Sr2AlTaTe6 (C2/m)

Sr2AlTaTe6 was derived from Sr2AlTaS6 (C2/m; itself made from Sr2InTaO6 by substitution) by replacing S by Te.

PBEsol: plane-wave DFT (VASP), gave the structure
MACE-MPA-0: machine-learned potential, relaxed for itself
r2SCAN: meta-GGA DFT (VASP), at the PBEsol geometry

Computing times, on virtual CPUs of a shared server
Method | k-points | One run
PBEsol (VASP) | 6×6×5 | 2.9 min on 4 CPUs
r2SCAN (VASP) | 6×6×5 | 5.6 min on 6 CPUs
MACE-MPA-0 | n/a | under 1 s on 1 CPU
One run is the wall time to compute the 10-atom cell from scratch, at fixed geometry with those k-points, plus any analysis of its bands, orbitals and charges, which differs between methods.

A machine-learned potential finds that this structure, once disturbed, distorts and gains at least 65 meV per atom. The density of states is a broadened average over interpolated bands, and can be 20% or more from the value at the Fermi level itself. The orbitals' densities at the program's own Fermi level add up to more than the PBEsol density of states. Two such values in three are over 10% too low, and some by half.

data_Sr2AlTaTe6
_symmetry_space_group_name_H-M 'C2/m'
_symmetry_Int_Tables_number 12
_cell_length_a 12.816
_cell_length_b 7.418
_cell_length_c 7.915
_cell_angle_alpha 90
_cell_angle_beta 124.78
_cell_angle_gamma 90
loop_
_atom_site_label
_atom_site_fract_x
_atom_site_fract_y
_atom_site_fract_z
Al1 0 0 0
Te1 0.2522 0 0.1488
Te2 0.0605 0.2465 0.3112
Sr1 0.2369 0 0.7271
Ta1 0 0.5 0.5

Property | PBEsol | MACE-MPA-0 | r2SCAN
Formation energy (eV/atom) | −0.675 | −0.720 | n/a
Volume per atom (Å³) | 30.90 | 31.94 | n/a
Density of states at E_F (states/eV per atom) | 0.27 | n/a | 0.19

It has no band gap in PBEsol, and the states at the Fermi level are mainly Te p and Ta d.

At 0 K, MACE-MPA-0 finds it unstable, with imaginary vibration at the zone centre (down to 44i cm⁻¹).